Relaxed structures: CaMgSe2

In CaMgSe2, every Ca atom was replaced by Sr or Ba. Each began in the structure of CaMgSe2, and the atoms and the lattice relaxed within its symmetry.

CaMgSe2 (R3m), relaxed in MS2 (VASP):
{"group": "R3m", "cell": {"a": 3.966, "c": 20.54}, "sites": [["Ca", "3a", 0, 0, 0], ["Mg", "3a", 0, 0, 0.1688], ["Se", "3a", 0, 0, 0.5753], ["Se", "3a", 0, 0, 0.7596]]}

CaMgSe2 (R3m), relaxed in LDA (SIESTA):
{"group": "R3m", "cell": {"a": 3.904, "c": 20.224}, "sites": [["Ca", "3a", 0, 0, 0.9999], ["Mg", "3a", 0, 0, 0.1688], ["Se", "3a", 0, 0, 0.5768], ["Se", "3a", 0, 0, 0.7581]]}

SrMgSe2 (R3m), relaxed in PBEsol (Quantum ESPRESSO):
{"group": "R3m", "cell": {"a": 4.041, "c": 20.919}, "sites": [["Mg", "3a", 0, 0, 0.8309], ["Se", "3a", 0, 0, 0.2378], ["Se", "3a", 0, 0, 0.4273], ["Sr", "3a", 0, 0, 0.0003]]}

SrMgSe2 (R3m), relaxed in MS2 (VASP):
{"group": "R3m", "cell": {"a": 4.072, "c": 21.064}, "sites": [["Mg", "3a", 0, 0, 0.169], ["Se", "3a", 0, 0, 0.5719], ["Se", "3a", 0, 0, 0.763], ["Sr", "3a", 0, 0, 0.9997]]}

SrMgSe2 (R3m), relaxed in LDA (SIESTA):
{"group": "R3m", "cell": {"a": 4.019, "c": 20.723}, "sites": [["Mg", "3a", 0, 0, 0.1692], ["Se", "3a", 0, 0, 0.5728], ["Se", "3a", 0, 0, 0.762], ["Sr", "3a", 0, 0, 0.9996]]}

BaMgSe2 (R3m), relaxed in PBEsol (Quantum ESPRESSO):
{"group": "R3m", "cell": {"a": 4.149, "c": 21.547}, "sites": [["Ba", "3a", 0, 0, 0.0006], ["Mg", "3a", 0, 0, 0.8308], ["Se", "3a", 0, 0, 0.2339], ["Se", "3a", 0, 0, 0.4311]]}

BaMgSe2 (R3m), relaxed in MS2 (VASP):
{"group": "R3m", "cell": {"a": 4.169, "c": 21.667}, "sites": [["Ba", "3a", 0, 0, 0.9994], ["Mg", "3a", 0, 0, 0.1692], ["Se", "3a", 0, 0, 0.5685], ["Se", "3a", 0, 0, 0.7665]]}

BaMgSe2 (R3m), relaxed in LDA (SIESTA):
{"group": "R3m", "cell": {"a": 4.128, "c": 21.339}, "sites": [["Ba", "3a", 0, 0, 0.0005], ["Mg", "3a", 0, 0, 0.8306], ["Se", "3a", 0, 0, 0.2342], ["Se", "3a", 0, 0, 0.4311]]}

SrMgSe2 (R3m), held on the lattice of CaMgSe2, relaxed in r2SCAN (VASP):
{"group": "R3m", "cell": {"a": 3.969, "c": 20.58}, "sites": [["Mg", "3a", 0, 0, 0.8309], ["Se", "3a", 0, 0, 0.2371], ["Se", "3a", 0, 0, 0.4281], ["Sr", "3a", 0, 0, 0.0003]]}

SrMgSe2 (R3m), held on the lattice of CaMgSe2, relaxed in PBEsol (Quantum ESPRESSO):
{"group": "R3m", "cell": {"a": 3.932, "c": 20.403}, "sites": [["Mg", "3a", 0, 0, 0.1691], ["Se", "3a", 0, 0, 0.5724], ["Se", "3a", 0, 0, 0.7624], ["Sr", "3a", 0, 0, 0.9997]]}

SrMgSe2 (R3m), held on the lattice of CaMgSe2, relaxed in MS2 (VASP):
{"group": "R3m", "cell": {"a": 3.966, "c": 20.54}, "sites": [["Mg", "3a", 0, 0, 0.831], ["Se", "3a", 0, 0, 0.2367], ["Se", "3a", 0, 0, 0.4284], ["Sr", "3a", 0, 0, 0.0003]]}

SrMgSe2 (R3m), held on the lattice of CaMgSe2, relaxed in LDA (SIESTA):
{"group": "R3m", "cell": {"a": 3.904, "c": 20.225}, "sites": [["Mg", "3a", 0, 0, 0.1692], ["Se", "3a", 0, 0, 0.5725], ["Se", "3a", 0, 0, 0.7623], ["Sr", "3a", 0, 0, 0.9996]]}
